Relaxed structures: Nb3Si

In Nb3Si, one Nb atom in 24 was replaced by Cu or Ru. All runs used one cell of 32 atoms, in which the atoms and the lattice relaxed.

Nb3Si (Pm-3n), relaxed in r2SCAN+rVV10+SOC:
{"group": "Pm-3n", "cell": {"a": 5.087}, "sites": [["Nb", "6d", 0, 0.25, 0.5], ["Si", "2a", 0, 0, 0]]}

Cu substituting for Nb in Nb3Si (Pm-3n), 1 in 24, relaxed in r2SCAN:
{"group": "I-4m2", "cell": {"a": 10.158, "c": 10.187}, "sites": [["Cu", "2a", 0, 0, 0], ["Nb", "2b", 0, 0, 0.5], ["Nb", "2c", 0, 0.5, 0.25], ["Nb", "2d", 0, 0.5, 0.75], ["Nb", "4e", 0, 0, 0.2513], ["Nb", "4f", 0, 0.5, 0.0012], ["Nb", "16j", 0.1233, 0.2489, 0.8752], ["Nb", "16j", 0.1263, 0.25, 0.375], ["Si", "8i", 0, 0.2514, 0.6255], ["Si", "8i", 0, 0.2546, 0.13]]}

Cu substituting for Nb in Nb3Si (Pm-3n), 1 in 24, relaxed in PBEsol:
{"group": "I-4m2", "cell": {"a": 10.087, "c": 10.11}, "sites": [["Cu", "2a", 0, 0, 0], ["Nb", "2b", 0, 0, 0.5], ["Nb", "2c", 0, 0.5, 0.25], ["Nb", "2d", 0, 0.5, 0.75], ["Nb", "4e", 0, 0, 0.2515], ["Nb", "4f", 0, 0.5, 0.0012], ["Nb", "16j", 0.1232, 0.2487, 0.8755], ["Nb", "16j", 0.1261, 0.25, 0.375], ["Si", "8i", 0, 0.2514, 0.6254], ["Si", "8i", 0, 0.2544, 0.1297]]}

Cu substituting for Nb in Nb3Si (Pm-3n), 1 in 24, relaxed in r2SCAN+rVV10+SOC:
{"group": "I-4m2", "cell": {"a": 10.135, "c": 10.162}, "sites": [["Cu", "2a", 0, 0, 0], ["Nb", "2b", 0, 0, 0.5], ["Nb", "2c", 0, 0.5, 0.25], ["Nb", "2d", 0, 0.5, 0.75], ["Nb", "4e", 0, 0, 0.2511], ["Nb", "4f", 0, 0.5, 0.0016], ["Nb", "16j", 0.1233, 0.2492, 0.8751], ["Nb", "16j", 0.1265, 0.2499, 0.3751], ["Si", "8i", 0, 0.2512, 0.6254], ["Si", "8i", 0, 0.2542, 0.1299]]}

Cu substituting for Nb in Nb3Si (Pm-3n), 1 in 24, relaxed in HSE06:
{"group": "I-4m2", "cell": {"a": 10.126, "c": 10.158}, "sites": [["Cu", "2a", 0, 0, 0], ["Nb", "2b", 0, 0, 0.5], ["Nb", "2c", 0, 0.5, 0.25], ["Nb", "2d", 0, 0.5, 0.75], ["Nb", "4e", 0, 0, 0.2528], ["Nb", "4f", 0, 0.5, 0.0013], ["Nb", "16j", 0.1232, 0.2493, 0.8743], ["Nb", "16j", 0.1269, 0.2502, 0.3756], ["Si", "8i", 0, 0.2521, 0.6257], ["Si", "8i", 0, 0.2555, 0.1309]]}

Ru substituting for Nb in Nb3Si (Pm-3n), 1 in 24, relaxed in r2SCAN:
{"group": "I-4m2", "cell": {"a": 10.154, "c": 10.172}, "sites": [["Nb", "2b", 0, 0, 0.5], ["Nb", "2c", 0, 0.5, 0.25], ["Nb", "2d", 0, 0.5, 0.75], ["Nb", "4e", 0, 0, 0.2456], ["Nb", "4f", 0, 0.5, 0.0014], ["Nb", "16j", 0.1237, 0.2498, 0.8767], ["Nb", "16j", 0.1262, 0.2492, 0.3742], ["Ru", "2a", 0, 0, 0], ["Si", "8i", 0, 0.2491, 0.6254], ["Si", "8i", 0, 0.2504, 0.127]]}

Ru substituting for Nb in Nb3Si (Pm-3n), 1 in 24, relaxed in PBEsol:
{"group": "I-4m2", "cell": {"a": 10.083, "c": 10.097}, "sites": [["Nb", "2b", 0, 0, 0.5], ["Nb", "2c", 0, 0.5, 0.25], ["Nb", "2d", 0, 0.5, 0.75], ["Nb", "4e", 0, 0, 0.2464], ["Nb", "4f", 0, 0.5, 0.0012], ["Nb", "16j", 0.1238, 0.2495, 0.8767], ["Nb", "16j", 0.1259, 0.2493, 0.3742], ["Ru", "2a", 0, 0, 0], ["Si", "8i", 0, 0.2493, 0.6255], ["Si", "8i", 0, 0.2501, 0.1266]]}

Ru substituting for Nb in Nb3Si (Pm-3n), 1 in 24, relaxed in r2SCAN+rVV10+SOC:
{"group": "I-4m2", "cell": {"a": 10.131, "c": 10.15}, "sites": [["Nb", "2b", 0, 0, 0.5], ["Nb", "2c", 0, 0.5, 0.25], ["Nb", "2d", 0, 0.5, 0.75], ["Nb", "4e", 0, 0, 0.2459], ["Nb", "4f", 0, 0.5, 0.0016], ["Nb", "16j", 0.1237, 0.2498, 0.8768], ["Nb", "16j", 0.1262, 0.2491, 0.3741], ["Ru", "2a", 0, 0, 0], ["Si", "8i", 0, 0.2491, 0.6256], ["Si", "8i", 0, 0.25, 0.1269]]}

Ru substituting for Nb in Nb3Si (Pm-3n), 1 in 24, relaxed in HSE06:
{"group": "I-4m2", "cell": {"a": 10.124, "c": 10.122}, "sites": [["Nb", "2a", 0, 0, 0], ["Nb", "2b", 0, 0, 0.5], ["Nb", "2c", 0, 0.5, 0.25], ["Nb", "4e", 0, 0, 0.2472], ["Nb", "4f", 0, 0.5, 0.5054], ["Nb", "16j", 0.1239, 0.2496, 0.6266], ["Nb", "16j", 0.1274, 0.2512, 0.124], ["Ru", "2d", 0, 0.5, 0.75], ["Si", "8i", 0, 0.25, 0.8773], ["Si", "8i", 0, 0.2511, 0.3754]]}
